Relaxed structures: Ge2Ga2O5

In Ge2Ga2O5, every Ga atom was replaced by Al, Sc or In. Each began in the structure of Ge2Ga2O5, and the atoms and the lattice relaxed within its symmetry.

Ge2In2O5 (P-3m1), unstable to distortion according to a learned potential, relaxed in rev-vdW-DF2 (VASP):
{"group": "P-3m1", "cell": {"a": 3.359, "c": 12.565}, "sites": [["Ge", "2d", "1/3", "2/3", 0.8899], ["In", "2c", 0, 0, 0.3373], ["O", "1a", 0, 0, 0], ["O", "2d", "1/3", "2/3", 0.22], ["O", "2d", "1/3", "2/3", 0.6004]]}

Ge2In2O5 (P-3m1), held on the lattice of Ge2Ga2O5, relaxed in rev-vdW-DF2 (VASP):
{"group": "P-3m1", "cell": {"a": 3.104, "c": 12.826}, "sites": [["Ge", "2d", "1/3", "2/3", 0.8868], ["In", "2c", 0, 0, 0.3444], ["O", "1a", 0, 0, 0], ["O", "2d", "1/3", "2/3", 0.2271], ["O", "2d", "1/3", "2/3", 0.5818]]}
